Relaxed structures: CdZnS2

A uniaxial stress strained CdZnS2 along [1-100]. Positive strain is tensile. Indices refer to the conventional cell of the ordered crystal (P3m1). The atoms and the rest of the lattice relaxed, so that the only stress is the imposed one.

CdZnS2 (P3m1), -1.2% uniaxial strain along [1-100], relaxed in PBEsol (GPAW):
{"group": "Cm", "cell": {"a": 6.729, "b": 3.954, "c": 6.534, "beta": 90.0}, "sites": [["Cd", "2a", 0.1667, 0.5, 0.5072], ["S", "2a", 0.1691, 0.5, 0.8905], ["S", "2a", 0.3303, 0, 0.3531], ["Zn", "2a", 0.3339, 0, 0.9991]]}

CdZnS2 (P3m1), -2.4% uniaxial strain along [1-100], relaxed in PBEsol (GPAW):
{"group": "Cm", "cell": {"a": 6.647, "b": 3.976, "c": 6.548, "beta": 90.01}, "sites": [["Cd", "2a", 0.1667, 0.5, 0.5079], ["S", "2a", 0.1718, 0.5, 0.8901], ["S", "2a", 0.3269, 0, 0.3525], ["Zn", "2a", 0.3346, 0, 0.9995]]}

CdZnS2 (P3m1), -3.6% uniaxial strain along [1-100], relaxed in PBEsol (GPAW):
{"group": "Cm", "cell": {"a": 6.566, "b": 4.0, "c": 6.56, "beta": 90.03}, "sites": [["Cd", "2a", 0.1666, 0.5, 0.5085], ["S", "2a", 0.1748, 0.5, 0.8896], ["S", "2a", 0.3233, 0, 0.3519], ["Zn", "2a", 0.3353, 0, 0]]}

CdZnS2 (P3m1), -3.6% uniaxial strain along [1-100], other dimensions held, relaxed in PBEsol (GPAW):
{"group": "Cm", "cell": {"a": 6.566, "b": 3.932, "c": 6.518, "beta": 90.0}, "sites": [["Cd", "2a", 0.1662, 0.5, 0.5096], ["S", "2a", 0.1727, 0.5, 0.8898], ["S", "2a", 0.3262, 0, 0.3511], ["Zn", "2a", 0.3349, 0, 0.9996]]}
